Computed properties of Nb4Fe4SbAs3 (P-43m)

Nb4Fe4SbAs3 was derived from NbFeSb (F-43m) by replacing 75% of the Sb by As in an ordered pattern.

Method
We optimised the atoms and lattice with plane-wave PBEsol in VASP, keeping the symmetry. For comparison we relaxed it with revTPSS (VASP).

Computing times, on virtual CPUs of a shared Intel Xeon server
Method | k-points | One run
PBEsol (VASP) | 5×5×5 | 79 s on 1 CPU
revTPSS (VASP) | 5×5×5 | 2.4 min on 2 CPUs
One run is the wall time to compute the 12-atom cell from scratch, at fixed geometry with those k-points, plus any analysis of its bands, orbitals and charges, which differs between methods.

The properties listed below are for a state with no moment on Fe. The thermal expansion is from quasi-harmonic theory to first order, for the perfect crystal. Against 85 measured crystals, PBEsol's mean coefficient was typically 8% off in insulators and 12% in metals, mostly too low, and one time in ten a quarter off or more. The phonons were computed in supercells, with k-meshes of their own.

Structure
The crystal is cubic (P-43m). Its primitive cell in extended XYZ format, in Å:
12
Lattice="-5.7019 0 0 0 0 -5.7019 0 -5.7019 0" pbc="T T T"
Fe -1.448 -1.403 -1.448
Fe -1.448 -4.299 -4.253
Fe -4.253 -4.299 -1.448
Fe -4.253 -1.403 -4.253
Nb 0 0 0
Nb 0 -2.851 -2.851
Nb -2.851 -2.851 0
Nb -2.851 0 -2.851
As -2.851 -2.851 -2.851
As -2.851 0 0
As 0 0 -2.851
Sb 0 -2.851 0

Properties
Method | Band gap (eV) | Formation energy (eV/atom) | Volume per atom (Å³) | Mean linear thermal expansion coefficient at 300 K (10⁻⁶/K)
PBEsol | 0.48 | −0.529 | 15.45 | 6.51
revTPSS | 0.53 | −0.420 | 15.63 | n/a

In PBEsol the gap is indirect; the valence edge is mainly Fe d; the conduction edge is mainly Nb d.

Stability
At 0 K, PBEsol finds no imaginary vibration at the zone centre. Its PBEsol energy of mixing from NbFeSb and NbFeAs in the F-43m structure is +27 meV/atom.